Orthorhombic Co2Ni2Cu from first principles

The starting structure is that of Ni (Fm-3m), with 2/5 of the Ni replaced by Co and 1/5 of the Ni replaced by Cu in one ordered arrangement.

We optimised the atoms and lattice with plane-wave PBEsol in VASP, keeping the symmetry. For comparison we relaxed it with the machine-learned potential MACE-MPA-0.

Computing times, on virtual CPUs of a shared server
Method | k-points | One run
PBEsol (VASP) | 14×14×14 | 3.8 min on 8 CPUs
MACE-MPA-0 | n/a | under 1 s on 1 CPU
One run is the wall time to compute the 5-atom cell from scratch, at fixed geometry with those k-points, plus any analysis of its bands, orbitals and charges, which differs between methods.

The density of states is a broadened average over interpolated bands, and can be 20% or more from the value at the Fermi level itself. Bulk Co2Ni2Cu was computed with parallel spins. At its relaxed geometry under PBEsol, one antiparallel start ends about 105 meV per magnetic atom higher, and no other order was tried.

data_Co2Ni2Cu
_symmetry_space_group_name_H-M 'Immm'
_symmetry_Int_Tables_number 71
_cell_length_a 2.456
_cell_length_b 3.47
_cell_length_c 12.384
_cell_angle_alpha 90
_cell_angle_beta 90
_cell_angle_gamma 90
loop_
_atom_site_label
_atom_site_fract_x
_atom_site_fract_y
_atom_site_fract_z
Co1 0 0 0.2973
Ni1 0 0 0.1021
Cu1 0 0 0.5

Property | PBEsol | MACE-MPA-0
Formation energy (eV/atom) | 0.040 | 0.031
Spin moment per atom (μB) | 0.86 | n/a
Volume per atom (Å³) | 10.55 | 11.14
Bulk modulus (GPa) | n/a | 188
Density of states at E_F (states/eV per atom) | 1.18 | n/a

It has no band gap in PBEsol, and the states at the Fermi level are mainly Co d and Ni d.

At 0 K, MACE-MPA-0 finds no imaginary vibration in a supercell of 80 atoms. In PBEsol it is unstable against its elements.